Relaxed structures: WCrO6

Biaxial strain was applied to WCrO6 in the (001) plane. Positive strain is tensile. The atoms and the rest of the lattice relaxed, so that the only stress is the imposed one.

WCrO6 (P4/mmm), spin-polarized, unstable to distortion according to a learned potential, relaxed in r2SCAN (VASP):
{"group": "P4/mmm", "cell": {"a": 5.231, "c": 3.743}, "sites": [["Cr", "1a", 0, 0, 0], ["O", "1b", 0, 0, 0.5], ["O", "1d", 0.5, 0.5, 0.5], ["O", "4j", 0.2435, 0.2435, 0], ["W", "1c", 0.5, 0.5, 0]]}

WCrO6 (P4/mmm), spin-polarized, unstable to distortion according to a learned potential, relaxed in PBE (Quantum ESPRESSO):
{"group": "P4/mmm", "cell": {"a": 5.251, "c": 3.748}, "sites": [["Cr", "1a", 0, 0, 0], ["O", "1b", 0, 0, 0.5], ["O", "1d", 0.5, 0.5, 0.5], ["O", "4j", 0.2434, 0.2434, 0], ["W", "1c", 0.5, 0.5, 0]]}

WCrO6 (P4/mmm), -1% biaxial strain in the (001) plane, spin-polarized, relaxed in r2SCAN (VASP):
{"group": "P4/mmm", "cell": {"a": 5.178, "c": 3.751}, "sites": [["Cr", "1a", 0, 0, 0], ["O", "1b", 0, 0, 0.5], ["O", "1d", 0.5, 0.5, 0.5], ["O", "4j", 0.2431, 0.2431, 0], ["W", "1c", 0.5, 0.5, 0]]}

WCrO6 (P4/mmm), -1% biaxial strain in the (001) plane, spin-polarized, relaxed in PBE (Quantum ESPRESSO):
{"group": "P4/mmm", "cell": {"a": 5.198, "c": 3.757}, "sites": [["Cr", "1a", 0, 0, 0], ["O", "1b", 0, 0, 0.5], ["O", "1d", 0.5, 0.5, 0.5], ["O", "4j", 0.243, 0.243, 0], ["W", "1c", 0.5, 0.5, 0]]}

WCrO6 (P4/mmm), -2% biaxial strain in the (001) plane, spin-polarized, relaxed in r2SCAN (VASP):
{"group": "P4/mmm", "cell": {"a": 5.126, "c": 3.759}, "sites": [["Cr", "1a", 0, 0, 0], ["O", "1b", 0, 0, 0.5], ["O", "1d", 0.5, 0.5, 0.5], ["O", "4j", 0.2428, 0.2428, 0], ["W", "1c", 0.5, 0.5, 0]]}

WCrO6 (P4/mmm), -2% biaxial strain in the (001) plane, spin-polarized, relaxed in PBE (Quantum ESPRESSO):
{"group": "P4/mmm", "cell": {"a": 5.145, "c": 3.765}, "sites": [["Cr", "1a", 0, 0, 0], ["O", "1b", 0, 0, 0.5], ["O", "1d", 0.5, 0.5, 0.5], ["O", "4j", 0.2426, 0.2426, 0], ["W", "1c", 0.5, 0.5, 0]]}

WCrO6 (P4/mmm), -3% biaxial strain in the (001) plane, spin-polarized, relaxed in r2SCAN (VASP) (doubtful):
{"group": "P4/mmm", "cell": {"a": 5.073, "c": 3.769}, "sites": [["Cr", "1a", 0, 0, 0], ["O", "1b", 0, 0, 0.5], ["O", "1d", 0.5, 0.5, 0.5], ["O", "4j", 0.2424, 0.2424, 0], ["W", "1c", 0.5, 0.5, 0]]}

WCrO6 (P4/mmm), -3% biaxial strain in the (001) plane, spin-polarized, relaxed in PBE (Quantum ESPRESSO):
{"group": "P4/mmm", "cell": {"a": 5.093, "c": 3.774}, "sites": [["Cr", "1a", 0, 0, 0], ["O", "1b", 0, 0, 0.5], ["O", "1d", 0.5, 0.5, 0.5], ["O", "4j", 0.2423, 0.2423, 0], ["W", "1c", 0.5, 0.5, 0]]}

WCrO6 (P4/mmm), -3% biaxial strain in the (001) plane, other dimensions held, spin-polarized, relaxed in r2SCAN (VASP):
{"group": "P4/mmm", "cell": {"a": 5.073, "c": 3.744}, "sites": [["Cr", "1a", 0, 0, 0], ["O", "1b", 0, 0, 0.5], ["O", "1d", 0.5, 0.5, 0.5], ["O", "4j", 0.2424, 0.2424, 0], ["W", "1c", 0.5, 0.5, 0]]}

WCrO6 (P4/mmm), -3% biaxial strain in the (001) plane, other dimensions held, spin-polarized, relaxed in PBE (Quantum ESPRESSO):
{"group": "P4/mmm", "cell": {"a": 5.093, "c": 3.749}, "sites": [["Cr", "1a", 0, 0, 0], ["O", "1b", 0, 0, 0.5], ["O", "1d", 0.5, 0.5, 0.5], ["O", "4j", 0.2423, 0.2423, 0], ["W", "1c", 0.5, 0.5, 0]]}
